Tetragonal RhCu2Zn4 from first principles

RhCu2Zn4 was derived from RhPt2Zn4 (I4/mmm) by replacing Pt by Cu.

Structure relaxed by r2SCAN in our DFT code. Relaxed separately: PBEsol (our DFT code) and the machine-learned potential PET-OMat-S.

Computing times, on virtual CPUs of a shared AMD EPYC server
Method | k-points | One run
r2SCAN (our DFT code) | 8×8×8 | 49 s on 1 CPU
PBEsol (our DFT code) | 8×8×8 | 30 s on 1 CPU
LAK (VASP) | 8×8×8 | not given
OFR2 (VASP) | 8×8×8 | not given
HSE06 (our DFT code) | 7×7×7 | 48 s on 6 CPUs
PET-OMat-S | n/a | under 1 s on 1 CPU
PBEsol+DMFT (w2dynamics) | 10×10×10 | not given
One run is the wall time to compute the 7-atom cell from scratch, at fixed geometry with those k-points, plus any analysis of its bands, orbitals and charges, which differs between methods. DMFT's k-points and times are for primitive cells, which can have fewer atoms, and one run covers its bands and all the iterations of its loop.

The resistivity is only the part that phonons cause in a perfect, ordered crystal, by the Boltzmann equation with harmonic phonons and no thermal expansion. In tests, half of 74 compounds measured 1.1 to 2 times r2SCAN's value, or 1.2 to 2.1 times PBEsol's, in part from their defects. A quarter measured more, carbides often several times as much, and a few about a third less than was computed. The mean over directions is the inverse of the mean conductivity, and is near a polycrystal's value. The density of states is a broadened average over interpolated bands, and can be 20% or more from the value at the Fermi level itself.

The crystal is tetragonal (I4/mmm). Its primitive cell in extended XYZ format, in Å:
7
Lattice="-2.6774 2.6774 3.4675 2.6774 -2.6774 3.4675 2.6774 2.6774 -3.4675" pbc="T T T"
Zn 1.339 1.339 1.734
Zn -1.339 1.339 1.734
Zn 1.339 1.339 -1.734
Zn 1.339 -1.339 1.734
Rh 0 0 0
Cu 0 2.677 0
Cu 2.677 0 0

Property | Method and value
Formation energy (eV/atom) | r2SCAN gives −0.219, PBEsol gives −0.186, PET-OMat-S gives −0.208
Volume per atom (Å³) | r2SCAN gives 14.20, PBEsol gives 14.02, PET-OMat-S gives 14.78
Resistivity from phonons at 300 K (mean over directions), in μΩ cm | r2SCAN gives 19.5, PBEsol gives 16.8
Bulk modulus (GPa) | PBEsol gives 134, PET-OMat-S gives 110
Density of states at E_F (states/eV per atom) | r2SCAN gives 0.31, PBEsol gives 0.32

It has no band gap in r2SCAN. It has none in HSE06 either. Dynamical mean-field theory (PBEsol+DMFT in w2dynamics; U = 4.5 eV and J = 0.67 eV on Rh d) describes the paramagnet at 600 K. Such results depend on U and J. The paramagnet is a Fermi liquid. It has a mass enhancement of 1.0 and no large unscreened d moment.

At 0 K, r2SCAN finds no imaginary vibration in a supercell of 56 atoms.